Relaxed structures: Zr5Zn

In Zr5Zn, every Zr atom was replaced by Nb or Hf. Each began in the structure of Zr5Zn, and the atoms and the lattice relaxed within its symmetry.

Zr5Zn (P4/mmm), relaxed in PBEsol (VASP):
{"group": "P4/mmm", "cell": {"a": 3.15, "c": 12.626}, "sites": [["Zn", "1d", 0.5, 0.5, 0.5], ["Zr", "1a", 0, 0, 0], ["Zr", "2g", 0, 0, 0.3539], ["Zr", "2h", 0.5, 0.5, 0.1764]]}

Zr5Zn (P4/mmm), relaxed in MS-PBEl (VASP):
{"group": "P4/mmm", "cell": {"a": 3.238, "c": 12.465}, "sites": [["Zn", "1d", 0.5, 0.5, 0.5], ["Zr", "1a", 0, 0, 0], ["Zr", "2g", 0, 0, 0.3557], ["Zr", "2h", 0.5, 0.5, 0.1792]]}

Zr5Zn (P4/mmm), relaxed in WC (SIESTA):
{"group": "P4/mmm", "cell": {"a": 3.175, "c": 12.44}, "sites": [["Zn", "1d", 0.5, 0.5, 0.5], ["Zr", "1a", 0, 0, 0], ["Zr", "2g", 0, 0, 0.3555], ["Zr", "2h", 0.5, 0.5, 0.1781]]}

Nb5Zn (P4/mmm), unstable to distortion according to a learned potential, relaxed in MS-PBEl (VASP):
{"group": "P4/mmm", "cell": {"a": 2.739, "c": 13.949}, "sites": [["Nb", "1a", 0, 0, 0], ["Nb", "2g", 0, 0, 0.3488], ["Nb", "2h", 0.5, 0.5, 0.1749], ["Zn", "1d", 0.5, 0.5, 0.5]]}

Nb5Zn (P4/mmm), unstable to distortion according to a learned potential, relaxed in WC (SIESTA):
{"group": "P4/mmm", "cell": {"a": 2.725, "c": 13.883}, "sites": [["Nb", "1a", 0, 0, 0], ["Nb", "2g", 0, 0, 0.3498], ["Nb", "2h", 0.5, 0.5, 0.1753], ["Zn", "1d", 0.5, 0.5, 0.5]]}

Hf5Zn (P4/mmm), relaxed in PBEsol (VASP):
{"group": "P4/mmm", "cell": {"a": 3.146, "c": 12.253}, "sites": [["Hf", "1a", 0, 0, 0], ["Hf", "2g", 0, 0, 0.3529], ["Hf", "2h", 0.5, 0.5, 0.1798], ["Zn", "1d", 0.5, 0.5, 0.5]]}

Hf5Zn (P4/mmm), relaxed in MS-PBEl (VASP):
{"group": "P4/mmm", "cell": {"a": 3.166, "c": 12.342}, "sites": [["Hf", "1a", 0, 0, 0], ["Hf", "2g", 0, 0, 0.3528], ["Hf", "2h", 0.5, 0.5, 0.1804], ["Zn", "1d", 0.5, 0.5, 0.5]]}

Hf5Zn (P4/mmm), relaxed in r2SCAN (GPAW):
{"group": "P4/mmm", "cell": {"a": 3.197, "c": 12.376}, "sites": [["Hf", "1a", 0, 0, 0], ["Hf", "2g", 0, 0, 0.3551], ["Hf", "2h", 0.5, 0.5, 0.1822], ["Zn", "1d", 0.5, 0.5, 0.5]]}

Hf5Zn (P4/mmm), relaxed in WC (SIESTA):
{"group": "P4/mmm", "cell": {"a": 3.146, "c": 12.222}, "sites": [["Hf", "1a", 0, 0, 0], ["Hf", "2g", 0, 0, 0.3529], ["Hf", "2h", 0.5, 0.5, 0.1798], ["Zn", "1d", 0.5, 0.5, 0.5]]}

Nb5Zn (P4/mmm), held on the lattice of Zr5Zn, relaxed in PBEsol (VASP):
{"group": "P4/mmm", "cell": {"a": 3.15, "c": 12.627}, "sites": [["Nb", "1a", 0, 0, 0], ["Nb", "2g", 0, 0, 0.2975], ["Nb", "2h", 0.5, 0.5, 0.1424], ["Zn", "1d", 0.5, 0.5, 0.5]]}

Nb5Zn (P4/mmm), held on the lattice of Zr5Zn, relaxed in MS-PBEl (VASP):
{"group": "P4/mmm", "cell": {"a": 3.239, "c": 12.457}, "sites": [["Nb", "1a", 0, 0, 0], ["Nb", "2g", 0, 0, 0.277], ["Nb", "2h", 0.5, 0.5, 0.1425], ["Zn", "1d", 0.5, 0.5, 0.5]]}

Nb5Zn (P4/mmm), held on the lattice of Zr5Zn, relaxed in WC (SIESTA):
{"group": "P4/mmm", "cell": {"a": 3.175, "c": 12.438}, "sites": [["Nb", "1a", 0, 0, 0], ["Nb", "2g", 0, 0, 0.3046], ["Nb", "2h", 0.5, 0.5, 0.1457], ["Zn", "1d", 0.5, 0.5, 0.5]]}
